Crystal record: NaLiMgTe2 (I-4m2)

NaLiMgTe2 was modelled from KLiMgTe2 (I-4m2) by replacing K by Na.

Method
r2SCAN: meta-GGA DFT (VASP), gave the structure
G0W0@HSE06: many-body GW (VASP), at the r2SCAN geometry
PBEsol: plane-wave DFT (Quantum ESPRESSO), relaxed for itself

Computing times, on virtual CPUs of a shared Intel Xeon server
Method | k-points | One run
r2SCAN (VASP) | 5×5×5 | not given
PBEsol (Quantum ESPRESSO) | 5×5×5 | 80 s on 1 CPU
SCAN+rVV10 (VASP) | 5×5×5 | not given
HSE06 (VASP) | 3×3×3 | not given
G0W0@HSE06 (VASP) | 3×3×3 | not given
One run is the wall time to compute the 5-atom cell from scratch, at fixed geometry with those k-points, plus any analysis of its bands, orbitals and charges, which differs between methods.

A machine-learned potential finds that this structure, once disturbed, distorts and gains at least 65 meV per atom. The G0W0@HSE06 k-mesh misses a band edge, which was reached by a step of 0.23 eV along the r2SCAN bands. Spin-orbit coupling is left out of the properties listed below, though the crystal holds Te.

Structure
data_NaLiMgTe2
_symmetry_space_group_name_H-M 'I-4m2'
_symmetry_Int_Tables_number 119
_cell_length_a 4.45
_cell_length_b 4.45
_cell_length_c 14.703
_cell_angle_alpha 90
_cell_angle_beta 90
_cell_angle_gamma 90
loop_
_atom_site_label
_atom_site_fract_x
_atom_site_fract_y
_atom_site_fract_z
Li1 0 0.5 0.25
Mg1 0.5 0 0.25
Na1 0 0 0
Te1 0 0 0.3646

Properties
Property | r2SCAN | G0W0@HSE06 | PBEsol
Band gap (eV) | 2.33 | 3.21 | 1.61
Formation energy (eV/atom) | −1.061 | n/a | −0.865
Volume per atom (Å³) | 29.12 | n/a | 28.14
Harmonic-mean electron mass (m_e) | 0.210 | n/a | 0.177
Harmonic-mean hole mass (m_e) | 0.59 | n/a | 0.53
Long-wavelength refractive index | n/a | n/a | 2.40

In r2SCAN the gap is indirect; the valence edge is mainly Te p; the conduction edge is mainly Te s and Na s.

Stability
At 0 K, PBEsol finds a vibration that is very soft or unstable.